Relaxed structures: HfZrC2

One point defect at a time was put into HfZrC2: Zr vacancy; Zr-on-Hf antisite. The perfect cell has 28 atoms. Its lattice was held, and the atoms relaxed.

A neutral Zr vacancy in HfZrC2 (R-3m), 28-atom cell, relaxed in PBEsol (Quantum ESPRESSO):
{"group": "R-3", "cell": {"a": 8.679, "c": 16.065}, "sites": [["C", "6c", 0, 0, 0.2532], ["C", "18f", 0.044, 0.2364, 0.917], ["C", "18f", 0.0506, 0.2497, 0.4123], ["Hf", "3a", 0, 0, 0], ["Hf", "18f", 0.0494, 0.2354, 0.6642], ["Zr", "18f", 0.05, 0.2416, 0.1665]]}

A neutral Zr-on-Hf antisite in HfZrC2 (R-3m), 28-atom cell, relaxed in PBEsol (Quantum ESPRESSO):
{"group": "R-3", "cell": {"a": 8.679, "c": 16.065}, "sites": [["C", "6c", 0, 0, 0.2511], ["C", "18f", 0.0475, 0.238, 0.4156], ["C", "18f", 0.0479, 0.2394, 0.9174], ["Hf", "18f", 0.0474, 0.2378, 0.6667], ["Zr", "3a", 0, 0, 0], ["Zr", "3b", 0, 0, 0.5], ["Zr", "18f", 0.0479, 0.2382, 0.1667]]}
